Computed properties of NbVPt8 (Cmmm)

NbVPt8 was modelled from NbAu4 (I4/mmm) by replacing 50% of the Nb by V in an ordered pattern, then replacing Au by Pt.

Method
The geometry is from r2SCAN (our DFT code, 500 eV cutoff) under symmetry constraints. Values from the hybrid HSE06 (our DFT code), PBEsol (our DFT code) and the machine-learned potential PET-OMat-S follow a separate relaxation.

Computing times, on virtual CPUs of a shared AMD EPYC server
Method | k-points | One run
r2SCAN (our DFT code) | 8×7×7 | 1.8 min on 1 CPU
PBEsol (our DFT code) | 8×7×7 | 76 s on 1 CPU
r2SCAN+D3(BJ) (our DFT code) | 8×7×7 | 70 s on 1 CPU
SCAN+rVV10 (VASP) | 8×7×7 | not given
HSE06 (our DFT code) | 8×7×7 | 59 s on 12 CPUs
PET-OMat-S | n/a | under 1 s on 1 CPU
PBEsol+DMFT (w2dynamics) | 10×10×10 | not given
One run is the wall time to compute the 10-atom cell from scratch, at fixed geometry with those k-points, plus any analysis of its bands, orbitals and charges, which differs between methods. DMFT's k-points and times are for primitive cells, which can have fewer atoms, and one run covers its bands and all the iterations of its loop.

HSE06 tends to make a metal's bands too wide and its moments too large, so a GGA is often nearer to measurement. The density of states is a broadened average over interpolated bands, and can be 20% or more from the value at the Fermi level itself.

Properties
Property | r2SCAN | HSE06 | PBEsol | PET-OMat-S
Formation energy (eV/atom) | −0.365 | −0.419 | −0.343 | −0.337
Volume per atom (Å³) | 15.24 | 15.09 | 14.96 | 15.55
Bulk modulus (GPa) | n/a | n/a | 273 | 229
Density of states at E_F (states/eV per atom) | 0.94 | 0.56 | 1.02 | n/a
Shear modulus (GPa) | n/a | n/a | 100 | 77
Debye temperature from elasticity (K) | n/a | n/a | 312 | 277
Highest phonon at Γ (cm⁻¹) | 253 | n/a | 261 | 251

It has no band gap in r2SCAN, and the states at the Fermi level are mainly Pt d. It has none in HSE06 either. Dynamical mean-field theory (PBEsol+DMFT in w2dynamics; U = 3 eV and J = 0.48 eV on Nb d; U = 4.9 eV and J = 0.64 eV on V d) describes the paramagnet at 600 K. Such results depend on U and J. The paramagnet is a Fermi liquid. It has a mass enhancement of 1.1 and no large unscreened d moment.

Stability
At 0 K, r2SCAN finds no imaginary vibration at the zone centre.

Structure
{"space_group": "Cmmm (No. 65)", "abc_angstrom": [3.893, 20.122, 3.89], "angles": [90, 90, 90], "sites": [["V", "2a", 0, 0, 0], ["Nb", "2c", 0, 0.5, 0.5], ["Pt", "4i", 0, 0.1991, 0], ["Pt", "4j", 0, 0.2995, 0.5], ["Pt", "4i", 0, 0.4052, 0], ["Pt", "4j", 0, 0.0949, 0.5]]}